Relaxed structures: TiCrMo2C2N2

In TiCrMo2C2N2, every Ti atom was replaced by V, Nb or W. Each began in the structure of TiCrMo2C2N2, and the atoms and the lattice relaxed within its symmetry.

TiCrMo2C2N2 (P-3m1), spin-polarized, relaxed in r2SCAN (VASP):
{"group": "P-3m1", "cell": {"a": 2.845, "c": 22.149}, "sites": [["C", "2d", "1/3", "2/3", 0.1922], ["C", "2d", "1/3", "2/3", 0.6768], ["Cr", "2c", 0, 0, 0.3783], ["Mo", "1a", 0, 0, 0], ["Mo", "1b", 0, 0, 0.5], ["Mo", "2c", 0, 0, 0.2546], ["N", "2d", "1/3", "2/3", 0.064], ["N", "2d", "1/3", "2/3", 0.5643], ["Ti", "2c", 0, 0, 0.1263]]}

TiCrMo2C2N2 (P-3m1), spin-polarized, relaxed in PBEsol (Quantum ESPRESSO):
{"group": "P-3m1", "cell": {"a": 2.817, "c": 22.034}, "sites": [["C", "2d", "1/3", "2/3", 0.1918], ["C", "2d", "1/3", "2/3", 0.6769], ["Cr", "2c", 0, 0, 0.3785], ["Mo", "1a", 0, 0, 0], ["Mo", "1b", 0, 0, 0.5], ["Mo", "2c", 0, 0, 0.2546], ["N", "2d", "1/3", "2/3", 0.0639], ["N", "2d", "1/3", "2/3", 0.5646], ["Ti", "2c", 0, 0, 0.1261]]}

TiCrMo2C2N2 (P-3m1), spin-polarized, relaxed in optPBE-vdW (VASP):
{"group": "P-3m1", "cell": {"a": 2.86, "c": 22.286}, "sites": [["C", "2d", "1/3", "2/3", 0.1919], ["C", "2d", "1/3", "2/3", 0.6772], ["Cr", "2c", 0, 0, 0.3782], ["Mo", "1a", 0, 0, 0], ["Mo", "1b", 0, 0, 0.5], ["Mo", "2c", 0, 0, 0.2544], ["N", "2d", "1/3", "2/3", 0.064], ["N", "2d", "1/3", "2/3", 0.5644], ["Ti", "2c", 0, 0, 0.1262]]}

VCrMo2C2N2 (P-3m1), relaxed in PBEsol (Quantum ESPRESSO):
{"group": "P-3m1", "cell": {"a": 2.781, "c": 21.849}, "sites": [["C", "2d", "1/3", "2/3", 0.1859], ["C", "2d", "1/3", "2/3", 0.6796], ["Cr", "2c", 0, 0, 0.3769], ["Mo", "1a", 0, 0, 0], ["Mo", "1b", 0, 0, 0.5], ["Mo", "2c", 0, 0, 0.2514], ["N", "2d", "1/3", "2/3", 0.0657], ["N", "2d", "1/3", "2/3", 0.5658], ["V", "2c", 0, 0, 0.1248]]}

VCrMo2C2N2 (P-3m1), relaxed in optPBE-vdW (VASP):
{"group": "P-3m1", "cell": {"a": 2.822, "c": 22.117}, "sites": [["C", "2d", "1/3", "2/3", 0.186], ["C", "2d", "1/3", "2/3", 0.6797], ["Cr", "2c", 0, 0, 0.3766], ["Mo", "1a", 0, 0, 0], ["Mo", "1b", 0, 0, 0.5], ["Mo", "2c", 0, 0, 0.2514], ["N", "2d", "1/3", "2/3", 0.0656], ["N", "2d", "1/3", "2/3", 0.5657], ["V", "2c", 0, 0, 0.125]]}

NbCrMo2C2N2 (P-3m1), relaxed in PBEsol (Quantum ESPRESSO):
{"group": "P-3m1", "cell": {"a": 2.843, "c": 22.292}, "sites": [["C", "2d", "1/3", "2/3", 0.1965], ["C", "2d", "1/3", "2/3", 0.6743], ["Cr", "2c", 0, 0, 0.3805], ["Mo", "1a", 0, 0, 0], ["Mo", "1b", 0, 0, 0.5], ["Mo", "2c", 0, 0, 0.2589], ["N", "2d", "1/3", "2/3", 0.0632], ["N", "2d", "1/3", "2/3", 0.5634], ["Nb", "2c", 0, 0, 0.1288]]}

NbCrMo2C2N2 (P-3m1), relaxed in optPBE-vdW (VASP):
{"group": "P-3m1", "cell": {"a": 2.885, "c": 22.552}, "sites": [["C", "2d", "1/3", "2/3", 0.1963], ["C", "2d", "1/3", "2/3", 0.6746], ["Cr", "2c", 0, 0, 0.3801], ["Mo", "1a", 0, 0, 0], ["Mo", "1b", 0, 0, 0.5], ["Mo", "2c", 0, 0, 0.2586], ["N", "2d", "1/3", "2/3", 0.0634], ["N", "2d", "1/3", "2/3", 0.5632], ["Nb", "2c", 0, 0, 0.1289]]}

CrWMo2C2N2 (P-3m1), relaxed in PBEsol (Quantum ESPRESSO):
{"group": "P-3m1", "cell": {"a": 2.82, "c": 22.177}, "sites": [["C", "2d", "1/3", "2/3", 0.1915], ["C", "2d", "1/3", "2/3", 0.6762], ["Cr", "2c", 0, 0, 0.3795], ["Mo", "1a", 0, 0, 0], ["Mo", "1b", 0, 0, 0.5], ["Mo", "2c", 0, 0, 0.2577], ["N", "2d", "1/3", "2/3", 0.0661], ["N", "2d", "1/3", "2/3", 0.5642], ["W", "2c", 0, 0, 0.1291]]}

CrWMo2C2N2 (P-3m1), relaxed in optPBE-vdW (VASP):
{"group": "P-3m1", "cell": {"a": 2.859, "c": 22.456}, "sites": [["C", "2d", "1/3", "2/3", 0.1912], ["C", "2d", "1/3", "2/3", 0.6764], ["Cr", "2c", 0, 0, 0.3792], ["Mo", "1a", 0, 0, 0], ["Mo", "1b", 0, 0, 0.5], ["Mo", "2c", 0, 0, 0.2576], ["N", "2d", "1/3", "2/3", 0.0664], ["N", "2d", "1/3", "2/3", 0.564], ["W", "2c", 0, 0, 0.1294]]}

VCrMo2C2N2 (P-3m1), held on the lattice of TiCrMo2C2N2, relaxed in r2SCAN (VASP):
{"group": "P-3m1", "cell": {"a": 2.846, "c": 22.149}, "sites": [["C", "2d", "1/3", "2/3", 0.1863], ["C", "2d", "1/3", "2/3", 0.6795], ["Cr", "2c", 0, 0, 0.3766], ["Mo", "1a", 0, 0, 0], ["Mo", "1b", 0, 0, 0.5], ["Mo", "2c", 0, 0, 0.2514], ["N", "2d", "1/3", "2/3", 0.0655], ["N", "2d", "1/3", "2/3", 0.5653], ["V", "2c", 0, 0, 0.1251]]}

VCrMo2C2N2 (P-3m1), held on the lattice of TiCrMo2C2N2, relaxed in PBEsol (Quantum ESPRESSO):
{"group": "P-3m1", "cell": {"a": 2.817, "c": 22.034}, "sites": [["C", "2d", "1/3", "2/3", 0.1862], ["C", "2d", "1/3", "2/3", 0.6796], ["Cr", "2c", 0, 0, 0.3768], ["Mo", "1a", 0, 0, 0], ["Mo", "1b", 0, 0, 0.5], ["Mo", "2c", 0, 0, 0.2515], ["N", "2d", "1/3", "2/3", 0.0655], ["N", "2d", "1/3", "2/3", 0.5656], ["V", "2c", 0, 0, 0.1248]]}

VCrMo2C2N2 (P-3m1), held on the lattice of TiCrMo2C2N2, relaxed in optPBE-vdW (VASP):
{"group": "P-3m1", "cell": {"a": 2.86, "c": 22.286}, "sites": [["C", "2d", "1/3", "2/3", 0.1863], ["C", "2d", "1/3", "2/3", 0.6798], ["Cr", "2c", 0, 0, 0.3765], ["Mo", "1a", 0, 0, 0], ["Mo", "1b", 0, 0, 0.5], ["Mo", "2c", 0, 0, 0.2514], ["N", "2d", "1/3", "2/3", 0.0654], ["N", "2d", "1/3", "2/3", 0.5654], ["V", "2c", 0, 0, 0.1251]]}
